Crystal record: Y3Co6Ga2 (Im-3m)

The starting structure is that of Sm3Ni6Ga2 (Im-3m), with Ni replaced by Co, and Sm replaced by Y.

VASP relaxed the atoms and the lattice in PBE, with PBE PAW potentials (Co, Ga_d, Y_sv), a 520 eV cutoff, Gaussian smearing of 0.1 eV and 4×4×4 k-points along the computed cell's own vectors. The spins are collinear and spin–orbit coupling is left out, so no moment has an orbital part. An atom's moment is the part within a sphere round it, so the atoms' moments needn't add up to the cell's. In a test, such moments on V to Ni lay typically 0.2 to 0.4 μB from measured ordered moments. In a test, a search of spin orders like the one below ended with antiparallel spins for three in four known antiferromagnets, and with parallel ones for seven in eight ferromagnets.

Computing times, on virtual CPUs of a shared Intel Xeon server
Method | k-points | Work | Runs | Total CPU time
PBE (VASP) | 4×4×4 | 1 cell of 22 atoms, relaxed | 5 | 11 h
A total includes any relaxation, mostly from another method's geometry, and further runs for band edges, spin states, other properties or references, whose cells and meshes can differ.

The PBE formation energy is against the pure elements, each relaxed by the same method, and has no fitted corrections. In a test on known compounds, such values lay typically 0.05 eV per atom from measured enthalpies, and over 0.18 in one case of ten. It doesn't show whether the crystal is stable against other compounds.

Property | Method and value
Net spin moment of the 22-atom cell | PBE gives 9.37 μB
Formation energy | PBE gives −0.320 eV/atom
Volume | PBE gives 15.94 Å³ per atom

In PBE the state given has parallel spins, and no gap or one of under 0.1 eV. Its spins started with sizes of 2.5 μB on Co. The crystal was first relaxed from a start with parallel spins, and two other patterns of signs were then tried at that geometry. The first state is the one given. The nearest other had antiparallel spins that cancel, and lay 42 meV per atom of Co above it. An order that wasn't tried may lie lower. The relaxation kept the symmetry of the atoms and their starting spins. Any distortions of under 0.02 Å were then averaged out.

The crystal is cubic, Im-3m (No. 229), with a = 8.884 Å. These and the sites are of the conventional cell, and the computed one has 22 atoms.

Element | Site | Position | Spin moment in PBE (μB)
Co | 24h | 0, 0.3391, 0.3391 | 0.93
Ga | 8c | 1/4, 1/4, 1/4 | −0.06
Y | 12e | 0, 0, 0.2906 | −0.17